Relaxed structures: Ni3S2

Films of Ni3S2 with (10-11) faces were cut to different thicknesses. Each has the bulk's composition, and bare surfaces. The in-plane lattice was held at the bulk's, and all atoms relaxed.

The (10-11) surface of Ni3S2 (R32), 4.1 Å film, relaxed in PBE (VASP):
5
Lattice="4.0714 -0.0001 0 -0.0464 4.0712 0 0 0 15.0832" pbc="T T F"
S 1.079 3.008 6.502
Ni 1.988 0.962 6.58
Ni 3.084 3.073 7.542
Ni 0.986 1.953 8.503
S 3.042 1.068 8.581

The (10-11) surface of Ni3S2 (R32), 8.1 Å film, relaxed in PBE (VASP):
10
Lattice="4.0714 -0.0001 0 -0.0464 4.0712 0 0 0 19.1541" pbc="T T F"
S 1.072 2.968 6.497
Ni 1.928 0.937 6.633
Ni 3.102 3.041 7.498
S 3.1 1.014 8.524
Ni 1.024 2.056 8.62
Ni 2.137 0.956 10.534
S 1.072 3.02 10.63
Ni 3.098 3.045 11.656
Ni 1.007 1.847 12.521
S 3.048 1.015 12.658

The (10-11) surface of Ni3S2 (R32), 12.2 Å film, relaxed in PBE (VASP):
15
Lattice="4.0714 -0.0001 0 -0.0464 4.0712 0 0 0 23.2251" pbc="T T F"
S 1.06 2.954 6.497
Ni 1.918 0.923 6.627
Ni 3.089 3.029 7.498
S 3.082 1.005 8.531
Ni 1.012 2.045 8.614
Ni 2.107 0.962 10.566
S 1.085 3.005 10.625
Ni 3.134 3.031 11.613
S 3.131 0.981 12.6
Ni 1.077 1.98 12.659
Ni 2.172 0.898 14.611
S 1.109 2.956 14.694
Ni 3.133 2.986 15.728
Ni 1.04 1.791 16.598
S 3.081 0.957 16.728
